Relaxed structures: Cu2PdAuSn2

In Cu2PdAuSn2, every Cu atom was replaced by Ni or Ag. Each began in the structure of Cu2PdAuSn2, and the atoms and the lattice relaxed within its symmetry.

Cu2PdAuSn2 (P4/nmm), relaxed in r2SCAN:
{"group": "P4/nmm", "origin": 2, "cell": {"a": 3.977, "c": 13.136}, "sites": [["Au", "2c", 0.25, 0.25, 0.1209], ["Cu", "4f", 0.25, 0.75, 0.2541], ["Pd", "2c", 0.25, 0.25, 0.3832], ["Sn", "2c", 0.25, 0.25, 0.5886], ["Sn", "2c", 0.25, 0.25, 0.9094]]}

Cu2PdAuSn2 (P4/nmm), relaxed in PBEsol:
{"group": "P4/nmm", "origin": 2, "cell": {"a": 3.938, "c": 13.15}, "sites": [["Au", "2c", 0.25, 0.25, 0.1223], ["Cu", "4f", 0.25, 0.75, 0.2542], ["Pd", "2c", 0.25, 0.25, 0.3823], ["Sn", "2c", 0.25, 0.25, 0.5866], ["Sn", "2c", 0.25, 0.25, 0.9114]]}

Ni2PdAuSn2 (P4/nmm), unstable to distortion according to a learned potential, relaxed in PBEsol:
{"group": "P4/nmm", "origin": 2, "cell": {"a": 3.944, "c": 12.61}, "sites": [["Au", "2c", 0.25, 0.25, 0.1187], ["Ni", "4f", 0.25, 0.75, 0.2555], ["Pd", "2c", 0.25, 0.25, 0.3972], ["Sn", "2c", 0.25, 0.25, 0.6072], ["Sn", "2c", 0.25, 0.25, 0.8991]]}

Ag2PdAuSn2 (P4/nmm), unstable to distortion according to a learned potential, relaxed in PBEsol:
{"group": "P4/nmm", "origin": 2, "cell": {"a": 3.988, "c": 14.276}, "sites": [["Ag", "4f", 0.25, 0.75, 0.2546], ["Au", "2c", 0.25, 0.25, 0.113], ["Pd", "2c", 0.25, 0.25, 0.3912], ["Sn", "2c", 0.25, 0.25, 0.5781], ["Sn", "2c", 0.25, 0.25, 0.9198]]}

Ag2PdAuSn2 (P4/nmm), held on the lattice of Cu2PdAuSn2, relaxed in r2SCAN:
{"group": "P4/nmm", "origin": 2, "cell": {"a": 3.977, "c": 13.135}, "sites": [["Ag", "4f", 0.25, 0.75, 0.2534], ["Au", "2c", 0.25, 0.25, 0.1076], ["Pd", "2c", 0.25, 0.25, 0.3937], ["Sn", "2c", 0.25, 0.25, 0.5856], ["Sn", "2c", 0.25, 0.25, 0.9104]]}

Ag2PdAuSn2 (P4/nmm), held on the lattice of Cu2PdAuSn2, relaxed in PBEsol:
{"group": "P4/nmm", "origin": 2, "cell": {"a": 3.938, "c": 13.151}, "sites": [["Ag", "4f", 0.25, 0.75, 0.2533], ["Au", "2c", 0.25, 0.25, 0.1083], ["Pd", "2c", 0.25, 0.25, 0.3931], ["Sn", "2c", 0.25, 0.25, 0.5848], ["Sn", "2c", 0.25, 0.25, 0.9114]]}
